Tetragonal LuYAu2Bi4 from first principles

This crystal was built from LaYAu2Bi4 (P4mm; itself made from LaAuSb2 by substitution) by replacing La by Lu.

Structure relaxed by PBEsol in the program VASP. Relaxed separately: the machine-learned potential MACE-MPA-0 and PBE (GPAW).

Computing times, on virtual CPUs of a shared server
Method | k-points | One run
PBEsol (VASP) | 8×8×4 | not given
PBE (GPAW) | 8×8×4 | 2.6 min on 8 CPUs
r2SCAN (VASP) | 8×8×4 | not given
MACE-MPA-0 | n/a | under 1 s on 1 CPU
One run is the wall time to compute the 8-atom cell from scratch, at fixed geometry with those k-points, plus any analysis of its bands, orbitals and charges, which differs between methods.

The density of states is a broadened average over interpolated bands, and can be 20% or more from the value at the Fermi level itself.

Property | PBEsol | MACE-MPA-0 | PBE
Formation energy (eV/atom) | −0.523 | −0.487 | n/a
Volume per atom (Å³) | 24.93 | 26.78 | 26.29
Density of states at E_F (states/eV per atom) | 0.41 | n/a | 0.43
Highest phonon at Γ (cm⁻¹) | n/a | 118 | n/a

It has no band gap in PBEsol.

At 0 K, local-orbital PBE in the program SIESTA finds no imaginary vibration at the zone centre, though MACE-MPA-0 finds a vibration that is very soft or unstable.

The crystal is tetragonal (P4mm). Its primitive cell in POSCAR format:
LuYAu2Bi4
1.0
4.6224 0 0
0 0 -4.6224
0 9.3348 0
Y Lu Au Bi
1 1 2 4
Direct
0.5 0.5 0.7729
0 0 0.219
0 0.5 0.0054
0.5 0 0.0054
0 0.5 0.4966
0.5 0 0.4966
0 0 0.8006
0.5 0.5 0.2035